Relaxed structures: MnFe2Al

In MnFe2Al, one Al atom in 8 was replaced by Si, Ge or Cd. All runs used one cell of 32 atoms, in which the atoms and the lattice relaxed.

MnFe2Al (I4/mmm), spin-polarized, relaxed in PBEsol:
{"group": "I4/mmm", "cell": {"a": 3.959, "c": 5.589}, "sites": [["Al", "2b", 0, 0, 0.5], ["Fe", "4d", 0, 0.5, 0.25], ["Mn", "2a", 0, 0, 0]]}

Si substituting for Al in MnFe2Al (I4/mmm), 1 in 8, spin-polarized, relaxed in PBEsol:
{"group": "I4/mmm", "cell": {"a": 7.892, "c": 11.201}, "sites": [["Al", "2a", 0, 0, 0], ["Al", "4c", 0, 0.5, 0], ["Al", "8f", 0.25, 0.25, 0.25], ["Fe", "16n", 0, 0.2453, 0.378], ["Fe", "16n", 0, 0.2512, 0.1252], ["Mn", "4d", 0, 0.5, 0.25], ["Mn", "4e", 0, 0, 0.2491], ["Mn", "8h", 0.2489, 0.2489, 0], ["Si", "2b", 0, 0, 0.5]]}

Si substituting for Al in MnFe2Al (I4/mmm), 1 in 8, spin-polarized, relaxed in r2SCAN (doubtful):
{"group": "I4/mmm", "cell": {"a": 8.078, "c": 11.927}, "sites": [["Al", "2a", 0, 0, 0], ["Al", "4c", 0, 0.5, 0], ["Al", "8f", 0.25, 0.25, 0.25], ["Fe", "16n", 0, 0.2428, 0.3835], ["Fe", "16n", 0, 0.2485, 0.1308], ["Mn", "4d", 0, 0.5, 0.25], ["Mn", "4e", 0, 0, 0.2583], ["Mn", "8h", 0.2399, 0.2399, 0], ["Si", "2b", 0, 0, 0.5]]}

Ge substituting for Al in MnFe2Al (I4/mmm), 1 in 8, spin-polarized, relaxed in PBEsol:
{"group": "I4/mmm", "cell": {"a": 7.909, "c": 11.227}, "sites": [["Al", "2a", 0, 0, 0], ["Al", "4c", 0, 0.5, 0], ["Al", "8f", 0.25, 0.25, 0.25], ["Fe", "16n", 0, 0.2486, 0.3763], ["Fe", "16n", 0, 0.2506, 0.1249], ["Ge", "2b", 0, 0, 0.5], ["Mn", "4d", 0, 0.5, 0.25], ["Mn", "4e", 0, 0, 0.2481], ["Mn", "8h", 0.2482, 0.2482, 0]]}

Ge substituting for Al in MnFe2Al (I4/mmm), 1 in 8, spin-polarized, relaxed in r2SCAN (doubtful):
{"group": "I4/mmm", "cell": {"a": 8.081, "c": 12.059}, "sites": [["Al", "2a", 0, 0, 0], ["Al", "4c", 0, 0.5, 0], ["Al", "8f", 0.25, 0.25, 0.25], ["Fe", "16n", 0, 0.2472, 0.3819], ["Fe", "16n", 0, 0.2478, 0.1307], ["Ge", "2b", 0, 0, 0.5], ["Mn", "4d", 0, 0.5, 0.25], ["Mn", "4e", 0, 0, 0.2581], ["Mn", "8h", 0.2392, 0.2392, 0]]}

Cd substituting for Al in MnFe2Al (I4/mmm), 1 in 8, spin-polarized, relaxed in PBEsol:
{"group": "I4/mmm", "cell": {"a": 7.968, "c": 11.242}, "sites": [["Al", "2b", 0, 0, 0.5], ["Al", "4c", 0, 0.5, 0], ["Al", "8f", 0.25, 0.25, 0.25], ["Cd", "2a", 0, 0, 0], ["Fe", "16n", 0, 0.2478, 0.3762], ["Fe", "16n", 0, 0.2579, 0.129], ["Mn", "4d", 0, 0.5, 0.25], ["Mn", "4e", 0, 0, 0.2513], ["Mn", "8h", 0.249, 0.249, 0.5]]}
